Relaxed structures: InAs

The amount of Cd in strained InAs was varied, by putting it in place of one In atom in cells of 32, 16 and 8 atoms. In each cell the atoms and the lattice normal to the strained plane relaxed.

InAs (I-4m2), under -1.5% of biaxial strain in the (001) plane, relaxed in PBEsol (Quantum ESPRESSO):
{"group": "I-4m2", "cell": {"a": 4.243, "c": 6.186}, "sites": [["As", "2a", 0, 0, 0], ["In", "2c", 0, 0.5, 0.25]]}

Cd substituting for In in InAs (I-4m2), under -1.5% of biaxial strain in the (001) plane, 6.25% Cd, relaxed in PBEsol (Quantum ESPRESSO):
{"group": "I-42m", "cell": {"a": 12.0, "c": 12.35}, "sites": [["As", "8i", 0.1239, 0.1239, 0.3754], ["As", "8i", 0.1247, 0.1247, 0.8743], ["As", "16j", 0.1245, 0.374, 0.6245], ["Cd", "2b", 0, 0, 0.5], ["In", "2a", 0, 0, 0], ["In", "4c", 0, 0.5, 0], ["In", "8i", 0.2492, 0.2492, 0.4979], ["In", "16j", 0.0022, 0.2496, 0.2502]]}

Cd substituting for In in InAs (I-4m2), under -1.5% of biaxial strain in the (001) plane, 12.5% Cd, relaxed in PBEsol (Quantum ESPRESSO):
{"group": "I-4m2", "cell": {"a": 8.486, "c": 12.32}, "sites": [["As", "8i", 0, 0.247, 0.876], ["As", "8i", 0, 0.2511, 0.3747], ["Cd", "2a", 0, 0, 0], ["In", "2b", 0, 0, 0.5], ["In", "4f", 0, 0.5, 0.5028], ["In", "8h", 0.2472, 0.2528, 0.75]]}

Cd substituting for In in InAs (I-4m2), under -1.5% of biaxial strain in the (001) plane, 25% Cd, relaxed in PBEsol (Quantum ESPRESSO):
{"group": "I-42m", "cell": {"a": 6.0, "c": 12.349}, "sites": [["As", "8i", 0.2489, 0.2489, 0.8754], ["Cd", "2a", 0, 0, 0], ["In", "2b", 0, 0, 0.5], ["In", "4d", 0, 0.5, 0.25]]}
